Monoclinic Sn3PtS3Se3Te2 from first principles

This crystal was built from Pt4S3Se3Te2 (Pm; itself made from PtSe2 by substitution) by replacing 75% of the Pt by Sn in an ordered pattern.

We optimised the atoms and lattice with plane-wave PBEsol in VASP, keeping the symmetry. For comparison we relaxed it with the machine-learned potential MACE-MPA-0.

Computing times, on virtual CPUs of a shared server
Method | k-points | One run
PBEsol (VASP) | 6×8×2 | 2.6 min on 4 CPUs
HSE06 (VASP) | 3×5×1 | 6.9 min on 2 CPUs
MACE-MPA-0 | n/a | under 1 s on 1 CPU
One run is the wall time to compute the 12-atom cell from scratch, at fixed geometry with those k-points, plus any analysis of its bands, orbitals and charges, which differs between methods.

The density of states is a broadened average over interpolated bands, and can be 20% or more from the value at the Fermi level itself. The formation energy's elemental references include the S8 molecule.

The crystal is monoclinic (Pm). Its primitive cell in extended XYZ format, in Å:
12
Lattice="0 6.1385 0.0116 3.7481 0 0 0 -0.1278 -13.1253" pbc="T T T"
S 0 1.173 -10.864
S 1.874 1.188 -7.61
S 1.874 5.048 -5.601
Se 1.874 4.202 -11.828
Se 0 4.469 -8.437
Se 0 1.739 -4.75
Te 0 4.38 -2.415
Te 1.874 1.779 -0.961
Sn 0 5.772 -12.985
Sn 1.874 5.908 -9.734
Sn 1.874 0.303 -3.446
Pt 0 0.04 -6.613

Property | PBEsol | MACE-MPA-0
Formation energy (eV/atom) | −0.307 | −0.285
Volume per atom (Å³) | 25.16 | 28.99
Density of states within 0.4 eV of E_F (states/eV per atom) | 0.20 | n/a

It has no band gap in PBEsol.

At 0 K, MACE-MPA-0 finds almost no stiffness against one strain.